Relaxed structures: ZrAuCu

Films of ZrAuCu with (11-20) faces were cut to different thicknesses. Each has the bulk's composition, and bare surfaces. The in-plane lattice was held at the bulk's, and all atoms relaxed.

ZrAuCu (P-6m2), relaxed in PBEsol:
{"group": "P-6m2", "cell": {"a": 4.464, "c": 2.855}, "sites": [["Au", "1d", "1/3", "2/3", 0.5], ["Cu", "1b", 0, 0, 0.5], ["Zr", "1e", "2/3", "1/3", 0]]}

The (11-20) surface of ZrAuCu (P-6m2), 6.7 Å film, relaxed in r2SCAN:
9
Lattice="7.737 0 0 0 2.9401 0 0 0 17.464" pbc="T T F"
Cu 1.352 1.47 6.401
Au 6.468 1.47 6.428
Zr 3.918 0 6.728
Zr 7.619 0 8.732
Au 2.451 1.47 8.732
Cu 5.138 1.47 8.732
Zr 3.918 0 10.736
Au 6.468 1.47 11.036
Cu 1.352 1.47 11.063

The (11-20) surface of ZrAuCu (P-6m2), 6.7 Å film, relaxed in PBEsol:
9
Lattice="7.7322 0 0 0 2.8553 0 0 0 17.464" pbc="T T F"
Cu 1.335 1.428 6.428
Au 6.457 1.428 6.43
Zr 3.909 0 6.709
Zr 7.64 0 8.732
Au 2.473 1.428 8.732
Cu 5.145 1.428 8.732
Zr 3.909 0 10.755
Cu 1.335 1.428 11.036
Au 6.457 1.428 11.034

The (11-20) surface of ZrAuCu (P-6m2), 8.9 Å film, relaxed in r2SCAN:
12
Lattice="7.737 0 0 0 2.9401 0 0 0 19.696" pbc="T T F"
Au 6.44 1.47 6.445
Cu 1.334 1.47 6.466
Zr 3.862 0 6.686
Zr 0.003 0 8.665
Cu 5.137 1.47 8.726
Au 2.567 1.47 8.796
Au 6.435 1.47 10.9
Zr 3.871 0 11.031
Cu 1.268 1.47 10.97
Zr 7.731 0 13.01
Cu 5.202 1.47 13.23
Au 2.572 1.47 13.251

The (11-20) surface of ZrAuCu (P-6m2), 8.9 Å film, relaxed in PBEsol:
12
Lattice="7.7322 0 0 0 2.8553 0 0 0 19.696" pbc="T T F"
Au 6.435 1.428 6.447
Cu 1.321 1.428 6.483
Zr 3.859 0 6.683
Zr 0.008 0 8.667
Cu 5.138 1.428 8.727
Au 2.569 1.428 8.798
Au 6.435 1.428 10.898
Zr 3.874 0 11.029
Cu 1.272 1.428 10.969
Zr 7.725 0 13.013
Au 2.568 1.428 13.249
Cu 5.187 1.428 13.213

The (11-20) surface of ZrAuCu (P-6m2), 11.2 Å film, relaxed in r2SCAN:
15
Lattice="7.737 0 0 0 2.9401 0 0 0 21.928" pbc="T T F"
Cu 1.345 1.47 6.457
Au 6.452 1.47 6.474
Zr 3.879 0 6.645
Zr 7.726 0 8.722
Cu 5.143 1.47 8.74
Au 2.566 1.47 8.761
Zr 3.857 0 10.964
Cu 1.256 1.47 10.964
Au 6.428 1.47 10.964
Zr 7.726 0 13.206
Au 2.566 1.47 13.167
Cu 5.143 1.47 13.188
Zr 3.879 0 15.283
Cu 1.345 1.47 15.471
Au 6.452 1.47 15.454

The (11-20) surface of ZrAuCu (P-6m2), 11.2 Å film, relaxed in PBEsol:
15
Lattice="7.7322 0 0 0 2.8553 0 0 0 21.928" pbc="T T F"
Cu 1.331 1.428 6.48
Au 6.448 1.428 6.476
Zr 3.874 0 6.65
Zr 7.726 0 8.726
Cu 5.144 1.428 8.742
Au 2.567 1.428 8.768
Zr 3.858 0 10.964
Cu 1.256 1.428 10.964
Au 6.427 1.428 10.964
Zr 7.726 0 13.202
Au 2.567 1.428 13.16
Cu 5.144 1.428 13.186
Zr 3.874 0 15.278
Cu 1.331 1.428 15.448
Au 6.448 1.428 15.452

The (11-20) surface of ZrAuCu (P-6m2), 13.4 Å film, relaxed in r2SCAN:
18
Lattice="7.737 0 0 0 2.9401 0 0 0 24.16" pbc="T T F"
Cu 1.345 1.47 6.451
Au 6.449 1.47 6.454
Zr 3.875 0 6.656
Zr 7.735 0 8.691
Cu 5.145 1.47 8.736
Au 2.568 1.47 8.769
Au 6.439 1.47 10.942
Zr 3.855 0 10.998
Cu 1.273 1.47 10.974
Zr 7.724 0 13.162
Au 2.571 1.47 13.218
Cu 5.141 1.47 13.186
Cu 1.276 1.47 15.424
Au 6.436 1.47 15.391
Zr 3.866 0 15.469
Zr 0.007 0 17.504
Au 2.581 1.47 17.706
Cu 5.214 1.47 17.709

The (11-20) surface of ZrAuCu (P-6m2), 13.4 Å film, relaxed in PBEsol:
18
Lattice="7.7322 0 0 0 2.8553 0 0 0 24.16" pbc="T T F"
Cu 1.331 1.428 6.474
Au 6.445 1.428 6.461
Zr 3.868 0 6.653
Zr 0.004 0 8.704
Cu 5.146 1.428 8.739
Au 2.572 1.428 8.777
Au 6.435 1.428 10.944
Zr 3.855 0 11.003
Cu 1.273 1.428 10.975
Zr 7.721 0 13.157
Au 2.569 1.428 13.216
Cu 5.139 1.428 13.185
Cu 1.28 1.428 15.421
Au 6.438 1.428 15.383
Zr 3.87 0 15.456
Zr 0.002 0 17.507
Au 2.579 1.428 17.699
Cu 5.197 1.428 17.686
